Computed properties of B8C4Se3S (C2)

This crystal was built from B2CS (I-42d) by replacing 75% of the S by Se in an ordered pattern.

The geometry is from HSE06 (VASP, 520 eV cutoff) under symmetry constraints. Values from r2SCAN (VASP) and the machine-learned potential MACE-MPA-0 follow a separate relaxation.

Computing times, on virtual CPUs of a shared Intel Xeon server
Method | k-points | One run
HSE06 (VASP) | 3×3×3 | 5.1 min on 4 CPUs
r2SCAN (VASP) | 5×5×4 | 3.8 min on 1 CPU
DD-r2SCANH (VASP) | 3×3×3 | 3.4 min on 4 CPUs
MACE-MPA-0 | n/a | under 1 s on 1 CPU
One run is the wall time to compute the 16-atom cell from scratch, at fixed geometry with those k-points, plus any analysis of its bands, orbitals and charges, which differs between methods. One run of DD-r2SCANH (VASP) leaves out the run for its permittivity. Semilocal runs correct the energies, forces and stresses of HSE06 (VASP) for a coarse k-mesh, and a single run's time leaves them out.

The formation energy's elemental references include diamond-cubic C and the S8 molecule. Optical values are for the mean permittivity over polarisations, from direct transitions, broadened by 0.1 eV or more, and lack excitons, local fields and phonons. They have a k-mesh of their own (8×8×6), which can leave them a few per cent off. For HSE06 they come from its own bands, often on a coarser mesh. The onset of absorption is not the band gap. In tests on known crystals, it was typically 23% too low in PBEsol and 8% too low in r2SCAN, but 9% too high with the hybrid HSE06. The HSE06 k-mesh is coarse, which can put its gap about 0.05 eV off.

Property | HSE06 | r2SCAN | MACE-MPA-0
Band gap (eV) | 1.72 | 1.17 | n/a
Formation energy (eV/atom) | −0.026 | −0.038 | 0.052
Volume per atom (Å³) | 9.46 | 9.60 | 10.00
Onset of strong absorption (10 per μm), in eV | 4.97 | 4.24 | n/a

In HSE06 the gap is direct in this ordered cell; the valence edge is mainly C p and Se p. PBEsol in the program VASP disagrees on the band gap, giving 0.68 eV.

At 0 K, PBEsol in the program VASP finds no imaginary vibration at the zone centre. Its HSE06 energy of mixing from B2CS and B2CSe in the I-42d structure is +11 meV/atom.

data_B8C4Se3S
_symmetry_space_group_name_H-M 'C2'
_symmetry_Int_Tables_number 5
_cell_length_a 6.02
_cell_length_b 8.354
_cell_length_c 6.02
_cell_angle_alpha 90
_cell_angle_beta 90.01
_cell_angle_gamma 90
loop_
_atom_site_label
_atom_site_fract_x
_atom_site_fract_y
_atom_site_fract_z
B1 0.0412 0.3776 0.2831
B2 0.4584 0.3747 0.2074
B3 0.2147 0.1215 0.0401
B4 0.2906 0.1263 0.4571
C1 0.2505 0.25 0.2463
C2 0 0.9992 0
C3 0 0.5009 0.5
Se1 0.2492 0.75 0.2487
S1 0 0.4997 0
Se2 0 0.0002 0.5